Relaxed structures: MgHfPtPd

Films of MgHfPtPd with (110) faces were cut to different thicknesses. Each has the bulk's composition, and bare surfaces. The in-plane lattice was held at the bulk's, and all atoms relaxed.

MgHfPtPd (F-43m), relaxed in PBEsol:
{"group": "F-43m", "cell": {"a": 6.44}, "sites": [["Hf", "4b", 0, 0, 0.5], ["Mg", "4a", 0, 0, 0], ["Pd", "4c", 0.25, 0.25, 0.25], ["Pt", "4d", 0.25, 0.25, 0.75]]}

The (110) surface of MgHfPtPd (F-43m), 4.6 Å film, relaxed in r2SCAN:
8
Lattice="6.4719 0 0 0 4.5763 0 0 0 15.2771" pbc="T T F"
Mg 3.213 2.288 6.254
Pd 4.927 0 6.544
Pt 1.515 0 6.712
Hf 0.053 2.288 6.694
Hf 3.289 0 8.583
Pt 4.751 2.288 8.566
Pd 1.691 2.288 8.733
Mg 6.449 0 9.023

The (110) surface of MgHfPtPd (F-43m), 4.6 Å film, relaxed in PBEsol:
8
Lattice="6.4403 0 0 0 4.554 0 0 0 15.2771" pbc="T T F"
Mg 3.198 2.277 6.253
Pd 4.905 0 6.57
Pt 1.509 0 6.716
Hf 0.048 2.277 6.682
Hf 3.268 0 8.595
Pt 4.729 2.277 8.561
Pd 1.685 2.277 8.707
Mg 6.418 0 9.024

The (110) surface of MgHfPtPd (F-43m), 6.8 Å film, relaxed in r2SCAN:
12
Lattice="6.4719 0 0 0 4.5763 0 0 0 17.5541" pbc="T T F"
Mg 3.215 2.288 6.262
Pd 4.86 0 6.623
Hf 0.019 2.288 6.626
Pt 1.588 0 6.664
Hf 3.241 0 8.777
Mg 6.461 0 8.777
Pd 1.707 2.288 8.777
Pt 4.822 2.288 8.777
Pt 1.588 0 10.89
Pd 4.86 0 10.931
Hf 0.019 2.288 10.928
Mg 3.215 2.288 11.293

The (110) surface of MgHfPtPd (F-43m), 6.8 Å film, relaxed in PBEsol:
12
Lattice="6.4403 0 0 0 4.554 0 0 0 17.5541" pbc="T T F"
Mg 3.203 2.277 6.264
Pd 4.838 0 6.638
Hf 0.018 2.277 6.633
Pt 1.582 0 6.667
Hf 3.221 0 8.777
Mg 6.431 0 8.777
Pd 1.695 2.277 8.777
Pt 4.794 2.277 8.777
Pt 1.582 0 10.887
Pd 4.838 0 10.917
Hf 0.018 2.277 10.921
Mg 3.203 2.277 11.29

The (110) surface of MgHfPtPd (F-43m), 9.1 Å film, relaxed in r2SCAN:
16
Lattice="6.4719 0 0 0 4.5763 0 0 0 19.8312" pbc="T T F"
Mg 3.209 2.288 6.323
Pd 4.891 0 6.617
Hf 0.017 2.288 6.625
Pt 1.56 0 6.672
Hf 3.245 0 8.737
Mg 6.469 0 8.803
Pd 1.653 2.288 8.792
Pt 4.844 2.288 8.776
Pd 4.889 0 11.039
Mg 3.233 2.288 11.029
Pt 1.608 0 11.055
Hf 0.009 2.288 11.094
Hf 3.253 0 13.206
Pd 1.655 2.288 13.214
Pt 4.796 2.288 13.159
Mg 6.445 0 13.508

The (110) surface of MgHfPtPd (F-43m), 9.1 Å film, relaxed in PBEsol:
16
Lattice="6.4403 0 0 0 4.554 0 0 0 19.8312" pbc="T T F"
Mg 3.198 2.277 6.326
Pd 4.868 0 6.647
Hf 0.018 2.277 6.629
Pt 1.555 0 6.688
Hf 3.225 0 8.757
Mg 6.437 0 8.814
Pd 1.646 2.277 8.784
Pt 4.814 2.277 8.768
Pd 4.866 0 11.047
Mg 3.217 2.277 11.017
Pt 1.594 0 11.063
Hf 0.005 2.277 11.075
Pt 4.775 2.277 13.143
Hf 3.239 0 13.202
Pd 1.648 2.277 13.184
Mg 6.418 0 13.505

The (110) surface of MgHfPtPd (F-43m), 11.4 Å film, relaxed in r2SCAN:
20
Lattice="6.4719 0 0 0 4.5763 0 0 0 22.1082" pbc="T T F"
Mg 3.202 2.288 6.306
Pd 4.894 0 6.602
Hf 0.007 2.288 6.615
Pt 1.539 0 6.674
Hf 3.251 0 8.719
Mg 0 0 8.83
Pd 1.671 2.288 8.775
Pt 4.854 2.288 8.781
Pt 1.647 0 11.054
Pd 4.811 0 11.054
Hf 0.006 2.288 11.054
Mg 3.243 2.288 11.054
Mg 0 0 13.279
Pd 1.671 2.288 13.333
Pt 4.854 2.288 13.328
Hf 3.251 0 13.39
Pt 1.539 0 15.434
Pd 4.894 0 15.507
Hf 0.007 2.288 15.494
Mg 3.202 2.288 15.802

The (110) surface of MgHfPtPd (F-43m), 11.4 Å film, relaxed in PBEsol:
20
Lattice="6.4403 0 0 0 4.554 0 0 0 22.1082" pbc="T T F"
Mg 3.192 2.277 6.318
Pd 4.874 0 6.633
Hf 0.009 2.277 6.63
Pt 1.532 0 6.691
Hf 3.232 0 8.735
Mg 6.439 0 8.844
Pd 1.66 2.277 8.78
Pt 4.824 2.277 8.784
Pt 1.638 0 11.054
Pd 4.789 0 11.054
Hf 0.003 2.277 11.054
Mg 3.226 2.277 11.054
Mg 6.439 0 13.264
Pd 1.66 2.277 13.329
Pt 4.824 2.277 13.324
Hf 3.232 0 13.373
Pt 1.532 0 15.417
Pd 4.874 0 15.475
Hf 0.009 2.277 15.478
Mg 3.192 2.277 15.79
